Nb8AlCo3Mo4 (Pm-3m)

Nb8AlCo3Mo4 was modelled from Nb2WMo (Fm-3m) by replacing W by Al, then replacing 75% of the Al by Ta in an ordered pattern, then replacing Ta by Co.

r2SCAN: meta-GGA DFT (VASP), gave the structure
PBEsol: plane-wave DFT (VASP), relaxed for itself
MACE-MPA-0: machine-learned potential, relaxed for itself

Computing times, on virtual CPUs of a shared Intel Xeon server
Method | k-points | One run
r2SCAN (VASP) | 5×5×5 | 4.5 min on 16 CPUs
PBEsol (VASP) | 5×5×5 | 3.6 min on 8 CPUs
TPSS (VASP) | 5×5×5 | 24 min on 8 CPUs
MACE-MPA-0 | n/a | under 1 s on 1 CPU
One run is the wall time to compute the 16-atom cell from scratch, at fixed geometry with those k-points, plus any analysis of its bands, orbitals and charges, which differs between methods.

r2SCAN tends to overstate a metal's moments. Optical values are for the mean permittivity over polarisations, from direct transitions, broadened by 0.1 eV or more, and lack excitons, local fields and phonons. They have a k-mesh of their own (8×8×8), which can leave them a few per cent off. Free electrons have Gaussian fillings of 0.2 eV here, and an assumed damping of 0.1 eV. In tests on known metals, the reflectance of orange or red light was typically 5 points off, but up to 30 in coloured ones such as copper and gold. In tests on known crystals, the index and extinction at 193 nm were typically 0.1 off, and at times 0.6. The spins were started parallel, and another order may lie lower.

The crystal is cubic (Pm-3m). Its primitive cell in POSCAR format:
Nb8AlCo3Mo4
1.0
6.3458 0 0
0 6.3458 0
0 0 6.3458
Nb Mo Co Al
8 4 3 1
Direct
0.2454 0.2454 0.2546
0.2454 0.7546 0.7454
0.7546 0.2454 0.7454
0.7546 0.7546 0.2546
0.7546 0.7546 0.7454
0.7546 0.2454 0.2546
0.2454 0.7546 0.2546
0.2454 0.2454 0.7454
0.5 0.5 0.5
0.5 0 0
0 0.5 0
0 0 0.5
0 0 0
0 0.5 0.5
0.5 0 0.5
0.5 0.5 0

Formation energy (eV/atom): r2SCAN gives −0.088, PBEsol gives −0.069, MACE-MPA-0 gives −0.082
Spin moment per atom (μB): r2SCAN gives 0.22, PBEsol gives 0.13
Volume per atom (Å³): r2SCAN gives 15.97, PBEsol gives 15.44, MACE-MPA-0 gives 15.88
Reflectance at 589 nm (%): r2SCAN gives 60.4, PBEsol gives 65.0
Refractive index at 589 nm: r2SCAN gives 4.59, PBEsol gives 4.36
Extinction coefficient at 193 nm: r2SCAN gives 2.91, PBEsol gives 2.93

It has no band gap in r2SCAN, and the states at the Fermi level are mainly Nb d and Co d.

At 0 K, MACE-MPA-0 finds no imaginary vibration at the zone centre.